Relaxed structures: TiMo3Fe8

A uniaxial stress strained TiMo3Fe8 along [0001]. Positive strain is tensile. The atoms and the rest of the lattice relaxed, so that the only stress is the imposed one.

TiMo3Fe8 (P3m1), -0.5% uniaxial strain along [0001], relaxed in LDA (Quantum ESPRESSO):
{"group": "P3m1", "cell": {"a": 4.603, "c": 7.415}, "sites": [["Fe", "1b", "1/3", "2/3", 0.4972], ["Fe", "1b", "1/3", "2/3", 0.9996], ["Fe", "3d", 0.1613, 0.3226, 0.7494], ["Fe", "3d", 0.5058, 0.0116, 0.2497], ["Mo", "1a", 0, 0, 0.0666], ["Mo", "1c", "2/3", "1/3", 0.5703], ["Mo", "1c", "2/3", "1/3", 0.9319], ["Ti", "1a", 0, 0, 0.4371]]}

TiMo3Fe8 (P3m1), -1% uniaxial strain along [0001], relaxed in LDA (Quantum ESPRESSO):
{"group": "P3m1", "cell": {"a": 4.61, "c": 7.378}, "sites": [["Fe", "1b", "1/3", "2/3", 0.4972], ["Fe", "1b", "1/3", "2/3", 0.9996], ["Fe", "3d", 0.1611, 0.3222, 0.7494], ["Fe", "3d", 0.5059, 0.0119, 0.2497], ["Mo", "1a", 0, 0, 0.0667], ["Mo", "1c", "2/3", "1/3", 0.57], ["Mo", "1c", "2/3", "1/3", 0.9319], ["Ti", "1a", 0, 0, 0.4373]]}

TiMo3Fe8 (P3m1), -1.5% uniaxial strain along [0001], relaxed in LDA (Quantum ESPRESSO):
{"group": "P3m1", "cell": {"a": 4.617, "c": 7.341}, "sites": [["Fe", "1b", "1/3", "2/3", 0.4972], ["Fe", "1b", "1/3", "2/3", 0.9997], ["Fe", "3d", 0.1609, 0.3218, 0.7494], ["Fe", "3d", 0.5061, 0.0122, 0.2497], ["Mo", "1a", 0, 0, 0.0668], ["Mo", "1c", "2/3", "1/3", 0.5697], ["Mo", "1c", "2/3", "1/3", 0.9319], ["Ti", "1a", 0, 0, 0.4375]]}

TiMo3Fe8 (P3m1), -1.5% uniaxial strain along [0001], other dimensions held, relaxed in LDA (Quantum ESPRESSO):
{"group": "P3m1", "cell": {"a": 4.596, "c": 7.341}, "sites": [["Fe", "1b", "1/3", "2/3", 0.4973], ["Fe", "1b", "1/3", "2/3", 0.9996], ["Fe", "3d", 0.161, 0.3221, 0.7493], ["Fe", "3d", 0.5059, 0.0119, 0.2498], ["Mo", "1a", 0, 0, 0.0668], ["Mo", "1c", "2/3", "1/3", 0.5695], ["Mo", "1c", "2/3", "1/3", 0.9321], ["Ti", "1a", 0, 0, 0.4373]]}
